Relaxed structures: FeCr2S4

Hydrostatic pressure was applied to FeCr2S4. The atoms and the lattice relaxed at each pressure.

FeCr2S4 (Fd-3m), spin-polarized, relaxed in LAK (VASP):
{"group": "Fd-3m", "origin": 2, "cell": {"a": 10.118}, "sites": [["Cr", "16d", 0, 0, 0.5], ["Fe", "8a", 0.125, 0.125, 0.125], ["S", "32e", 0.0086, 0.0086, 0.7414]]}

FeCr2S4 (Fd-3m), at 2.5 GPa, spin-polarized, relaxed in PBE (Quantum ESPRESSO):
{"group": "Fd-3m", "origin": 2, "cell": {"a": 9.808}, "sites": [["Cr", "16d", 0, 0, 0.5], ["Fe", "8a", 0.125, 0.125, 0.125], ["S", "32e", 0.0075, 0.0075, 0.7425]]}

FeCr2S4 (Fd-3m), at 2.5 GPa, spin-polarized, relaxed in LAK (VASP):
{"group": "Fd-3m", "origin": 2, "cell": {"a": 10.029}, "sites": [["Cr", "16d", 0, 0, 0.5], ["Fe", "8a", 0.125, 0.125, 0.125], ["S", "32e", 0.0083, 0.0083, 0.7417]]}

FeCr2S4 (Fd-3m), at 5 GPa, spin-polarized, relaxed in PBE (Quantum ESPRESSO):
{"group": "Fd-3m", "origin": 2, "cell": {"a": 9.724}, "sites": [["Cr", "16d", 0, 0, 0.5], ["Fe", "8a", 0.125, 0.125, 0.125], ["S", "32e", 0.0071, 0.0071, 0.7429]]}

FeCr2S4 (Fd-3m), at 5 GPa, spin-polarized, relaxed in LAK (VASP):
{"group": "Fd-3m", "origin": 2, "cell": {"a": 9.949}, "sites": [["Cr", "16d", 0, 0, 0.5], ["Fe", "8a", 0.125, 0.125, 0.125], ["S", "32e", 0.008, 0.008, 0.742]]}

FeCr2S4 (Fd-3m), at 10 GPa, spin-polarized, relaxed in PBE (Quantum ESPRESSO):
{"group": "Fd-3m", "origin": 2, "cell": {"a": 9.571}, "sites": [["Cr", "16d", 0, 0, 0.5], ["Fe", "8a", 0.125, 0.125, 0.125], ["S", "32e", 0.0063, 0.0063, 0.7437]]}

FeCr2S4 (Fd-3m), at 10 GPa, spin-polarized, relaxed in LAK (VASP):
{"group": "Fd-3m", "origin": 2, "cell": {"a": 9.811}, "sites": [["Cr", "16d", 0, 0, 0.5], ["Fe", "8a", 0.125, 0.125, 0.125], ["S", "32e", 0.0076, 0.0076, 0.7424]]}
